Relaxed structures: FeGe2

A uniaxial stress strained FeGe2 along [001]. Positive strain is tensile. The atoms and the rest of the lattice relaxed, so that the only stress is the imposed one.

FeGe2 (I4/mcm), -0.8% uniaxial strain along [001], spin-polarized, relaxed in r2SCAN (our DFT code):
{"group": "I4/mcm", "cell": {"a": 5.934, "c": 4.869}, "sites": [["Fe", "4a", 0, 0, 0.25], ["Ge", "8h", 0.1546, 0.3454, 0.5]]}

FeGe2 (I4/mcm), -0.8% uniaxial strain along [001], spin-polarized, relaxed in PBEsol (our DFT code):
{"group": "I4/mcm", "cell": {"a": 5.818, "c": 4.841}, "sites": [["Fe", "4a", 0, 0, 0.25], ["Ge", "8h", 0.1566, 0.3434, 0.5]]}

FeGe2 (I4/mcm), -0.8% uniaxial strain along [001], spin-polarized, relaxed in LDA (CP2K):
{"group": "I4/mcm", "cell": {"a": 5.769, "c": 4.815}, "sites": [["Fe", "4a", 0, 0, 0.25], ["Ge", "8h", 0.1561, 0.3439, 0.5]]}

FeGe2 (I4/mcm), -1.6% uniaxial strain along [001], spin-polarized, relaxed in r2SCAN (our DFT code):
{"group": "I4/mcm", "cell": {"a": 5.941, "c": 4.83}, "sites": [["Fe", "4a", 0, 0, 0.25], ["Ge", "8h", 0.1546, 0.3454, 0]]}

FeGe2 (I4/mcm), -1.6% uniaxial strain along [001], spin-polarized, relaxed in PBEsol (our DFT code):
{"group": "I4/mcm", "cell": {"a": 5.83, "c": 4.802}, "sites": [["Fe", "4a", 0, 0, 0.25], ["Ge", "8h", 0.1566, 0.3434, 0.5]]}

FeGe2 (I4/mcm), -1.6% uniaxial strain along [001], spin-polarized, relaxed in LDA (CP2K):
{"group": "I4/mcm", "cell": {"a": 5.78, "c": 4.776}, "sites": [["Fe", "4a", 0, 0, 0.25], ["Ge", "8h", 0.1561, 0.3439, 0.5]]}

FeGe2 (I4/mcm), -2.4% uniaxial strain along [001], spin-polarized, relaxed in r2SCAN (our DFT code):
{"group": "I4/mcm", "cell": {"a": 5.948, "c": 4.791}, "sites": [["Fe", "4a", 0, 0, 0.25], ["Ge", "8h", 0.1546, 0.3454, 0]]}

FeGe2 (I4/mcm), -2.4% uniaxial strain along [001], spin-polarized, relaxed in PBEsol (our DFT code):
{"group": "I4/mcm", "cell": {"a": 5.842, "c": 4.763}, "sites": [["Fe", "4a", 0, 0, 0.25], ["Ge", "8h", 0.1565, 0.3435, 0]]}

FeGe2 (I4/mcm), -2.4% uniaxial strain along [001], spin-polarized, relaxed in HSE06 (our DFT code) (doubtful):
{"group": "I4/mcm", "cell": {"a": 6.026, "c": 4.879}, "sites": [["Fe", "4a", 0, 0, 0.25], ["Ge", "8h", 0.1545, 0.3455, 0]]}

FeGe2 (I4/mcm), -2.4% uniaxial strain along [001], spin-polarized, relaxed in LDA (CP2K):
{"group": "I4/mcm", "cell": {"a": 5.792, "c": 4.737}, "sites": [["Fe", "4a", 0, 0, 0.25], ["Ge", "8h", 0.1561, 0.3439, 0.5]]}

FeGe2 (I4/mcm), -2.4% uniaxial strain along [001], other dimensions held, spin-polarized, relaxed in r2SCAN (our DFT code):
{"group": "I4/mcm", "cell": {"a": 5.927, "c": 4.791}, "sites": [["Fe", "4a", 0, 0, 0.25], ["Ge", "8h", 0.1547, 0.3453, 0]]}

FeGe2 (I4/mcm), -2.4% uniaxial strain along [001], other dimensions held, spin-polarized, relaxed in PBEsol (our DFT code):
{"group": "I4/mcm", "cell": {"a": 5.807, "c": 4.763}, "sites": [["Fe", "4a", 0, 0, 0.25], ["Ge", "8h", 0.1565, 0.3435, 0.5]]}

FeGe2 (I4/mcm), -2.4% uniaxial strain along [001], other dimensions held, spin-polarized, relaxed in LDA (CP2K):
{"group": "I4/mcm", "cell": {"a": 5.758, "c": 4.737}, "sites": [["Fe", "4a", 0, 0, 0.25], ["Ge", "8h", 0.156, 0.344, 0.5]]}
